Relaxed structures: CuInSe2

In CuInSe2, one Se atom in 16 was replaced by S, Cl or As. All runs used one cell of 32 atoms, in which the atoms and the lattice relaxed.

S substituting for Se in CuInSe2 (I-42d), 1 in 16, relaxed in r2SCAN:
32
Lattice="5.7903 -5.789 0.0005 -5.7903 -5.789 -0.0005 -0.001 5.789 -11.6222" pbc="T T T"
In -2.883 -2.877 -11.596
Cu -0.004 -0.008 -11.593
Se -4.518 -1.422 -10.155
Se -1.293 1.457 -10.157
Se -1.258 -4.33 -10.142
Se 1.266 -1.475 -10.142
In -2.913 0.03 -8.681
In 2.892 0 -8.722
Cu -0.009 2.908 -8.71
Cu 0.098 -2.982 -8.613
S 1.447 -4.23 -7.264
Se -1.433 -1.617 -7.274
Se 4.327 -1.617 -7.253
Se 1.447 1.625 -7.264
Cu 2.796 -2.982 -5.914
In 0.017 -5.759 -5.847
Cu -2.888 -2.881 -5.818
In 0.002 0 -5.806
Se 1.622 -7.211 -4.373
Se -1.603 -4.332 -4.371
Se 4.152 -4.33 -4.385
Se 1.628 -1.474 -4.385
In -0.013 -8.666 -2.932
Cu -2.893 -5.798 -2.935
Cu 2.894 -5.769 -2.903
In 0.01 -2.891 -2.895
Se -1.448 -7.053 -1.453
Se -4.347 -4.507 -1.486
Se -1.448 -1.265 -1.453
Se 1.452 -4.507 -1.42
Cu 0.001 -11.558 -0.003
In 2.885 -8.68 -0.011

S substituting for Se in CuInSe2 (I-42d), 1 in 16, relaxed in PBEsol:
32
Lattice="5.7519 -5.7511 0.0011 -5.7519 -5.7511 -0.0011 -0.0022 5.7511 -11.5416" pbc="T T T"
In -2.865 -2.859 -11.515
Cu -0.006 -0.01 -11.512
Se -1.224 -4.3 -10.07
Se 1.23 -1.467 -10.071
Se -4.515 -1.412 -10.085
Se -1.26 1.448 -10.087
In 2.872 -0.001 -8.662
Cu 0.096 -2.96 -8.555
In -2.895 0.031 -8.621
Cu -0.009 2.89 -8.65
S 1.437 -4.177 -7.213
Se -1.423 -1.633 -7.225
Se 4.296 -1.633 -7.201
Se 1.437 1.638 -7.213
Cu 2.777 -2.96 -5.872
In 0.016 -5.72 -5.807
Cu -2.869 -2.861 -5.778
In 0.001 -0.001 -5.765
Se 4.098 -4.3 -4.356
Se 1.643 -1.467 -4.355
Se 1.636 -7.163 -4.343
Se -1.619 -4.303 -4.34
In -0.014 -8.61 -2.913
Cu -2.873 -5.761 -2.916
Cu 2.875 -5.73 -2.882
In 0.01 -2.873 -2.874
Se -4.318 -4.504 -1.477
Se -1.438 -6.982 -1.443
Se 1.442 -4.504 -1.409
Se -1.438 -1.231 -1.443
Cu 0.001 -11.481 -0.002
In 2.866 -8.624 -0.011

Cl substituting for Se in CuInSe2 (I-42d), 1 in 16, relaxed in r2SCAN:
32
Lattice="5.8346 -5.8283 -0.0012 -5.8346 -5.8283 0.0012 0.0024 5.8283 -11.7602" pbc="T T T"
Se -1.29 -4.396 -10.312
Se -4.549 -1.478 -10.306
Se 1.312 -1.449 -10.32
Se -1.232 1.5 -10.331
Cu -0.27 -2.665 -9.053
In -2.824 -0.052 -8.923
In 2.906 0.01 -8.819
Cu 0.042 2.904 -8.835
Cl 1.46 -4.427 -7.35
Se 4.388 -1.646 -7.402
Se 1.46 1.633 -7.35
Se -1.468 -1.646 -7.299
Cu -2.956 -2.925 -5.864
In 0.014 0.01 -5.882
In -0.09 -5.88 -5.777
Cu 3.19 -2.665 -5.647
Se 1.635 -7.307 -4.393
Se 4.21 -4.396 -4.389
Se -1.682 -4.328 -4.369
Se 1.609 -1.449 -4.381
In 0.01 -8.761 -2.915
Cu 2.903 -5.85 -2.933
Cu -2.912 -5.831 -2.924
In -0.009 -2.922 -2.913
Se -1.458 -7.125 -1.47
Se -4.373 -4.564 -1.453
Se 1.457 -4.564 -1.486
Se -1.458 -1.275 -1.47
Cu -0.004 -5.831 -0.016
In -2.908 -2.922 -0.027
In 2.907 -2.933 -0.026
Cu 0.015 -0.022 -0.008

Cl substituting for Se in CuInSe2 (I-42d), 1 in 16, relaxed in PBEsol:
32
Lattice="5.7845 -5.7811 -0.0117 -5.7845 -5.7811 0.0117 0.0235 5.7811 -11.6435" pbc="T T T"
Se -1.218 -4.362 -10.185
Se -4.5 -1.451 -10.185
Se 1.288 -1.461 -10.208
Se -1.167 1.493 -10.235
Cu -0.129 -2.755 -8.837
In -2.775 -0.018 -8.809
In 2.895 0.005 -8.747
Cu 0.06 2.897 -8.744
Cl 1.461 -4.21 -7.28
Se 4.355 -1.657 -7.337
Se 1.461 1.636 -7.28
Se -1.434 -1.657 -7.223
Cu -2.922 -2.884 -5.804
In 0.027 0.005 -5.813
In -0.087 -5.799 -5.74
Cu 3.051 -2.755 -5.723
Se 1.637 -7.232 -4.364
Se 4.14 -4.362 -4.375
Se 1.634 -1.461 -4.352
Se -1.696 -4.289 -4.314
In -0.001 -8.686 -2.907
Cu -2.891 -5.794 -2.896
Cu 2.886 -5.797 -2.914
In 0.002 -2.899 -2.878
Se -1.443 -7.043 -1.453
Se 1.457 -4.552 -1.461
Se -1.443 -1.241 -1.453
Se -4.344 -4.552 -1.444
Cu 0.005 -5.794 -0.009
In -2.888 -2.899 -0.027
In 2.899 -2.905 -0.01
Cu 0.012 -0.016 -0.003

As substituting for Se in CuInSe2 (I-42d), 1 in 16, relaxed in r2SCAN:
32
Lattice="5.7857 -5.7834 -0.0081 -5.7857 -5.7834 0.0081 0.0161 5.7834 -11.7235" pbc="T T T"
In -2.855 2.875 -11.703
In 2.901 2.88 -11.722
Cu 0.017 5.755 -11.704
Se -1.259 -4.354 -10.251
Se 1.295 -1.431 -10.284
Se -1.248 1.41 -10.261
Se -4.485 -1.465 -10.241
Cu 0.025 -2.888 -8.805
In 2.916 -0.022 -8.771
Cu -0.01 2.889 -8.798
In -2.966 0.089 -8.722
Se -1.455 -1.627 -7.354
As 1.457 -4.014 -7.329
Se 4.368 -1.627 -7.304
Se 1.457 1.608 -7.329
In 0.093 -5.695 -5.929
Cu -2.862 -2.894 -5.852
Cu 2.888 -2.888 -5.854
In -0.003 -0.022 -5.888
Se 1.613 -7.248 -4.409
Se -1.624 -4.373 -4.389
Se 4.172 -4.354 -4.408
Se 1.618 -1.431 -4.374
Cu 2.896 -5.812 -2.954
In 0.012 -8.687 -2.936
Cu -2.895 -5.778 -2.897
In -0.018 -2.908 -2.947
Se -1.444 -7.077 -1.463
Se 1.458 -4.518 -1.496
Se -1.444 -1.283 -1.463
Se -4.346 -4.518 -1.431
Cu 0.006 -5.778 -0.03

As substituting for Se in CuInSe2 (I-42d), 1 in 16, relaxed in PBEsol:
32
Lattice="5.7405 -5.742 -0.0078 -5.7405 -5.742 0.0078 0.0155 5.742 -11.6611" pbc="T T T"
In 2.878 2.857 -11.661
In -2.833 2.854 -11.639
Cu 0.016 5.712 -11.642
Se -1.223 -4.325 -10.196
Se -4.477 -1.457 -10.185
Se 1.259 -1.417 -10.231
Se -1.215 1.397 -10.202
Cu 0.018 -2.856 -8.774
In 2.893 -0.022 -8.722
In -2.945 0.086 -8.676
Cu -0.01 2.866 -8.749
As 1.445 -3.956 -7.29
Se -1.445 -1.642 -7.317
Se 4.335 -1.642 -7.264
Se 1.445 1.624 -7.29
In 0.095 -5.656 -5.897
In -0.003 -0.022 -5.858
Cu -2.841 -2.876 -5.823
Cu 2.872 -2.856 -5.806
Se 1.626 -7.199 -4.387
Se -1.636 -4.345 -4.371
Se 4.113 -4.325 -4.385
Se 1.631 -1.417 -4.349
In 0.012 -8.627 -2.92
Cu 2.874 -5.772 -2.938
Cu -2.871 -5.733 -2.879
In -0.018 -2.888 -2.934
Se -1.433 -7.001 -1.456
Se 1.446 -4.512 -1.491
Se -1.433 -1.25 -1.456
Se -4.313 -4.512 -1.421
Cu 0.005 -5.733 -0.033
